Crystal record: Mo3WAlS8 (R3m)

This crystal was built from Mo4AlS8 (F-43m) by replacing 25% of the Mo by W in an ordered pattern.

The geometry is from PBEsol (VASP, 450 eV cutoff) under symmetry constraints. Single-point runs followed with the hybrid HSE06 (VASP). Values from the machine-learned potential SevenNet-l3i5 follow a separate relaxation.

Computing times, on virtual CPUs of a shared server
Method | k-points | One run
PBEsol (VASP) | 6×6×6 | 2.8 min on 16 CPUs
HSE06 (VASP) | 3×3×3 | 33 min on 16 CPUs
SevenNet-l3i5 | n/a | under 1 s on 1 CPU
One run is the wall time to compute the 13-atom cell from scratch, at fixed geometry with those k-points, plus any analysis of its bands, orbitals and charges, which differs between methods.

The formation energy's elemental references include the S8 molecule. The spins were started parallel, and another order may lie lower.

The crystal is trigonal (R3m). Its primitive cell in fractional coordinates:
a, b, c = 6.844, 6.825, 6.844 Å; α, β, γ = 59.91°, 60°, 59.91°
Al 0.0003 0.9991 0.0003
S 0.1357 0.593 0.1357
S 0.1358 0.1345 0.5939
S 0.1358 0.1345 0.1358
S 0.0944 0.6359 0.6349
S 0.6349 0.6359 0.6349
S 0.6349 0.6359 0.0944
S 0.6343 0.097 0.6343
S 0.5939 0.1345 0.1358
W 0.3978 0.8066 0.3978
Mo 0.3968 0.3977 0.8087
Mo 0.3968 0.3977 0.3968
Mo 0.8087 0.3977 0.3968

At 0 K, SevenNet-l3i5 finds no imaginary vibration at the zone centre. Its PBEsol energy of mixing from Mo4AlS8 and W4AlS8 in the F-43m structure is −3 meV/atom.

Property | PBEsol | SevenNet-l3i5 | HSE06
Formation energy (eV/atom) | −0.899 | −0.821 | n/a
Spin moment per atom (μB) | 0.02 | n/a | 0.08
Volume per atom (Å³) | 17.36 | 18.17 | n/a
Bulk modulus (GPa) | n/a | 84 | n/a

It has no band gap in PBEsol, and the states at the Fermi level are mainly Mo d.